Ba2Au4CuGe3 (P-4m2)

The starting structure is a calculated one from the Alexandria database (agm004509247).

VASP relaxed the cell in r2SCAN, with PBE PAW potentials (Cu, Ge_d, Ba_sv_GW, Au), a 520 eV cutoff, Gaussian smearing of 0.1 eV. A copy was also relaxed with PBEsol (VASP) and the machine-learned potential PET-MAD-S 1.6.

Computing times, on virtual CPUs of a shared Intel Xeon server
Method | k-points | One run
r2SCAN (VASP) | 7×7×3 | not given
r2SCAN (GPAW) | 7×7×3 | 6 min on 8 CPUs
PBEsol (VASP) | 7×7×3 | not given
MS2 (GPAW) | 7×7×3 | 3.3 min on 4 CPUs
v2-sregTM (VASP) | 7×7×3 | not given
PET-MAD-S 1.6 | n/a | under 1 s on 1 CPU
One run is the wall time to compute the 10-atom cell from scratch, at fixed geometry with those k-points, plus any analysis of its bands, orbitals and charges, which differs between methods.

The density of states is a broadened average over interpolated bands, and can be 20% or more from the value at the Fermi level itself.

The crystal is tetragonal, P-4m2 (No. 115), with a = 4.620 Å, c = 10.425 Å. Its sites are Cu 1a (0, 0, 0); Ge 1b (1/2, 1/2, 0), 2g (1/2, 0, 0.3718); Ba 2g (0, 1/2, 0.2460); Au 1c (1/2, 1/2, 1/2), 1d (0, 0, 1/2), 2g (1/2, 0, 0.1169).

Property | Method and value
Formation energy (eV/atom) | r2SCAN gives −0.505, PBEsol gives −0.495, PET-MAD-S 1.6 gives −0.493
Volume per atom (Å³) | r2SCAN gives 22.25, PBEsol gives 21.56, PET-MAD-S 1.6 gives 22.20
Bulk modulus (GPa) | PET-MAD-S 1.6 gives 71
Density of states at E_F (states/eV per atom) | r2SCAN gives 0.39, PBEsol gives 0.41

It has no band gap in r2SCAN. rMGGAC in the program VASP has no result, as it failed a test of convergence.

At 0 K, PET-MAD-S 1.6 finds no imaginary vibration in a supercell of 40 atoms.